Relaxed structures: Zn2TiSnO6

A uniaxial stress strained Zn2TiSnO6 along [0001]. Positive strain is tensile. The atoms and the rest of the lattice relaxed, so that the only stress is the imposed one.

Zn2TiSnO6 (R3), +0.5% uniaxial strain along [0001], relaxed in PBEsol (VASP):
{"group": "R3", "cell": {"a": 5.183, "c": 13.888}, "sites": [["O", "9b", 0.0044, 0.6367, 0.2689], ["O", "9b", 0.0158, 0.3037, 0.1001], ["Sn", "3a", 0, 0, 0.505], ["Ti", "3a", 0, 0, 0.0016], ["Zn", "3a", 0, 0, 0.2172], ["Zn", "3a", 0, 0, 0.7281]]}

Zn2TiSnO6 (R3), +1% uniaxial strain along [0001], relaxed in PBEsol (VASP):
{"group": "R3", "cell": {"a": 5.176, "c": 13.957}, "sites": [["O", "9b", 0.0344, 0.6967, 0.0643], ["O", "9b", 0.0454, 0.3629, 0.5665], ["Sn", "3a", 0, 0, 0.4949], ["Ti", "3a", 0, 0, 0.9983], ["Zn", "3a", 0, 0, 0.2724], ["Zn", "3a", 0, 0, 0.7832]]}

Zn2TiSnO6 (R3), +1.5% uniaxial strain along [0001], relaxed in PBEsol (VASP):
{"group": "R3", "cell": {"a": 5.17, "c": 14.026}, "sites": [["O", "9b", 0.0344, 0.6968, 0.0642], ["O", "9b", 0.0454, 0.3628, 0.5664], ["Sn", "3a", 0, 0, 0.4947], ["Ti", "3a", 0, 0, 0.9981], ["Zn", "3a", 0, 0, 0.2728], ["Zn", "3a", 0, 0, 0.7836]]}

Zn2TiSnO6 (R3), +1.5% uniaxial strain along [0001], other dimensions held, relaxed in PBEsol (VASP):
{"group": "R3", "cell": {"a": 5.19, "c": 14.026}, "sites": [["O", "9b", 0.0037, 0.636, 0.2689], ["O", "9b", 0.0163, 0.3041, 0.1003], ["Sn", "3a", 0, 0, 0.5053], ["Ti", "3a", 0, 0, 0.0015], ["Zn", "3a", 0, 0, 0.2163], ["Zn", "3a", 0, 0, 0.7284]]}
